CdTeSe2 (C2/m)

CdTeSe2 was derived from HgTeSe2 (C2/m) by replacing Hg by Cd.

The geometry is from rev-vdW-DF2 (VASP, 450 eV cutoff) under symmetry constraints. Values from r2SCAN+D3(BJ) (VASP) and LDA (Quantum ESPRESSO) follow a separate relaxation.

Computing times, on virtual CPUs of a shared Intel Xeon server
Method | k-points | One run
rev-vdW-DF2 (VASP) | 11×11×5 | not given
LDA (Quantum ESPRESSO) | 11×11×5 | 2.5 min on 4 CPUs
r2SCAN+D3(BJ) (VASP) | 11×11×5 | not given
RPA@r2SCAN (VASP) | n/a | not given
One run is the wall time to compute the 4-atom cell from scratch, at fixed geometry with those k-points, plus any analysis of its bands, orbitals and charges, which differs between methods. The RPA's time for a cell covers about twenty starts of its program, on the primitive cell and several k-meshes, which count as one run.

The cell's proportions changed by 22% as it relaxed. The Fermi velocity is from interpolated bands, which at times puts it 10 to 20% too low. The density of states is a broadened average over interpolated bands, and can be 20% or more from the value at the Fermi level itself.

The crystal is monoclinic (C2/m). Its primitive cell in JSON:
{"lattice_angstrom": [[3.7086, -2.0145, -0.4502], [3.7086, 2.0145, -0.4502], [-2.8121, 0.0, 7.4183]], "species": ["Se", "Se", "Te", "Cd"], "fractional": [[0.1832, 0.1832, 0.7806], [0.8168, 0.8168, 0.2194], [0.5, 0.5, 0.5], [0.0, 0.0, 0.0]]}

At 0 K, local-orbital optB88-vdW in the program SIESTA finds it unstable, with imaginary vibration at the zone centre (down to 35i cm⁻¹). The RPA's numerical error is about 5 meV per atom in a crystal with a clear gap and 15 in one without, or at times three times that, so it doesn't resolve smaller differences. In RPA@r2SCAN (VASP), at the rev-vdW-DF2 geometry and so with some strain energy, this crystal's formation energy from the elements is −0.257 eV/atom.

Property | rev-vdW-DF2 | r2SCAN+D3(BJ) | LDA
Formation energy (eV/atom) | −0.215 | −0.285 | −0.195
Volume per atom (Å³) | 26.44 | 25.95 | 24.79
Bulk modulus (GPa) | 48 | 54 | n/a
Density of states at E_F (states/eV per atom) | 0.16 | 0.10 | 0.16
Shear modulus (GPa) | 19 | 23 | n/a
Debye temperature from elasticity (K) | 194 | 212 | n/a
Highest phonon at Γ (cm⁻¹) | n/a | 193 | n/a
Mean Fermi velocity (10⁵ m/s) | 4.2 | n/a | 4.4

It has no band gap in rev-vdW-DF2, and the states at the Fermi level are mainly Te p and Se p. With 14×14×7 k-points in place of 11×11×5, rev-vdW-DF2 gives a mean Fermi velocity of 3.8 × 10⁵ m/s.